Cu5PS4Cl2 (Amm2)

Cu5PS4Cl2 was derived from Ag5PS4Cl2 (Amm2) by replacing Ag by Cu.

VASP relaxed the cell in PBEsol, with PBE PAW potentials (P, S, Cl, Cu), a 520 eV cutoff, Gaussian smearing of 0.02 eV. That geometry also served for the hybrid HSE06 (VASP). A copy was also relaxed with the machine-learned potential MACE-MPA-0.

Computing times, on virtual CPUs of a shared Intel Xeon server
Method | k-points | One run
PBEsol (VASP) | 3×5×5 | 3.4 min on 1 CPU
HSE06 (VASP) | 2×3×3 | 5.2 min on 8 CPUs
MACE-MPA-0 | n/a | under 1 s on 1 CPU
One run is the wall time to compute the 12-atom cell from scratch, at fixed geometry with those k-points, plus any analysis of its bands, orbitals and charges, which differs between methods.

The formation energy's elemental references include orthorhombic P and the S8 molecule.

Band gap (eV): PBEsol gives 1.25, HSE06 gives 2.55
Formation energy (eV/atom): PBEsol gives −0.337, MACE-MPA-0 gives −0.305
Volume per atom (Å³): PBEsol gives 16.58, MACE-MPA-0 gives 17.34
Harmonic-mean electron mass (m_e): PBEsol gives 0.232

In PBEsol the gap is nearly direct; the valence edge is mainly Cu d.

At 0 K, MACE-MPA-0 finds it unstable, with imaginary vibration at the zone centre (down to 42i cm⁻¹).

The crystal is orthorhombic (Amm2). Its primitive cell in extended XYZ format, in Å:
12
Lattice="6.801 0 0 0 -5.181 -2.8239 0 5.181 -2.8239" pbc="T T T"
P 0 0 -3.144
S 1.706 0 -1.964
S 5.095 0 -1.964
S 0 1.76 -4.295
S 0 -1.76 -4.295
Cl 3.4 3.465 -2.23
Cl 3.4 -3.465 -2.23
Cu 1.358 -3.446 -3.42
Cu 3.4 0 -3.439
Cu 5.443 -3.446 -3.42
Cu 5.443 3.446 -3.42
Cu 1.358 3.446 -3.42

P has 4 S at 2.07 to 2.10 Å.